Relaxed structures: LaZn5

Biaxial strain was applied to LaZn5 in the (0001) plane. Positive strain is tensile. The atoms and the rest of the lattice relaxed, so that the only stress is the imposed one.

LaZn5 (P6/mmm), -0.8% biaxial strain in the (0001) plane, relaxed in PBEsol (GPAW):
{"group": "P6/mmm", "cell": {"a": 5.31, "c": 4.219}, "sites": [["La", "1a", 0, 0, 0], ["Zn", "2c", "1/3", "2/3", 0], ["Zn", "3g", 0, 0.5, 0.5]]}

LaZn5 (P6/mmm), -1.6% biaxial strain in the (0001) plane, relaxed in PBEsol (GPAW):
{"group": "P6/mmm", "cell": {"a": 5.268, "c": 4.243}, "sites": [["La", "1a", 0, 0, 0], ["Zn", "2c", "1/3", "2/3", 0], ["Zn", "3g", 0, 0.5, 0.5]]}

LaZn5 (P6/mmm), -2.4% biaxial strain in the (0001) plane, relaxed in PBEsol (GPAW):
{"group": "P6/mmm", "cell": {"a": 5.225, "c": 4.267}, "sites": [["La", "1a", 0, 0, 0], ["Zn", "2c", "1/3", "2/3", 0], ["Zn", "3g", 0, 0.5, 0.5]]}

LaZn5 (P6/mmm), -2.4% biaxial strain in the (0001) plane, other dimensions held, relaxed in PBEsol (GPAW):
{"group": "P6/mmm", "cell": {"a": 5.225, "c": 4.195}, "sites": [["La", "1a", 0, 0, 0], ["Zn", "2c", "1/3", "2/3", 0], ["Zn", "3g", 0, 0.5, 0.5]]}
